Computed properties of SnPbGe10S2Se10 (Cm)

This crystal was built from SnGe5SSe5 (Pm; itself made from GeSe by substitution) by replacing 50% of the Sn by Pb in an ordered pattern.

We optimised the atoms and lattice with plane-wave r2SCAN in VASP, keeping the symmetry. We then ran the hybrid HSE06 (VASP) on the result. For comparison we relaxed it with PBEsol (GPAW).

Computing times, on virtual CPUs of a shared Intel Xeon server
Method | k-points | One run
r2SCAN (VASP) | 3×3×3 | not given
r2SCAN (GPAW) | 3×3×3 | 54 min on 8 CPUs
PBEsol (GPAW) | 3×3×3 | 5.1 min on 6 CPUs
TASK (GPAW) | 3×3×3 | 12 min on 6 CPUs
SCAN+rVV10 (VASP) | 3×3×3 | not given
HSE06 (VASP) | 2×2×2 | not given
HSEsol (VASP) | 2×2×2 | not given
One run is the wall time to compute the 24-atom cell from scratch, at fixed geometry with those k-points, plus any analysis of its bands, orbitals and charges, which differs between methods.

Spin-orbit coupling is left out of the properties listed below, though the crystal holds Pb. The formation energy's elemental references include the S8 molecule.

Monoclinic, Cm (No. 8), with a = 13.690 Å, b = 7.884 Å, c = 12.762 Å, β = 122.3°
S 2a (0.7679, 0, 0.5144), 2a (0.2640, 0, 0.5150)
Ge 4b (0.2403, 0.249, 0.9853), 4b (0.0728, 0.249, 0.3116), 4b (0.3952, 0.253, 0.6271), 2a (0.4961, 0, 0.9894), 2a (0.9966, 0, 0.9893), 2a (0.8213, 0, 0.3118), 2a (0.3211, 0, 0.3113)
Se 4b (0.1749, 0.249, 0.1865), 4b (0.4947, 0.253, 0.5042), 4b (0.3510, 0.250, 0.8683), 2a (0.4287, 0, 0.1901), 2a (0.9291, 0, 0.1901), 2a (0.0950, 0, 0.8593), 2a (0.5971, 0, 0.8625)
Pb 2a (0.6651, 0, 0.6553)
Sn 2a (0.1600, 0, 0.6455)

At 0 K, the machine-learned potential PET-OMAD-S finds no imaginary vibration at the zone centre.

Method | Band gap (eV) | Formation energy (eV/atom) | Volume per atom (Å³) | Harmonic-mean electron mass (m_e)
r2SCAN | 0.31 | −0.226 | 24.25 | 0.169
HSE06 | 0.48 | n/a | n/a | n/a
PBEsol | 0.00 | −0.290 | 22.40 | n/a

In r2SCAN the valence edge is mainly Se p and Ge s; the conduction edge is mainly Ge p and Se s.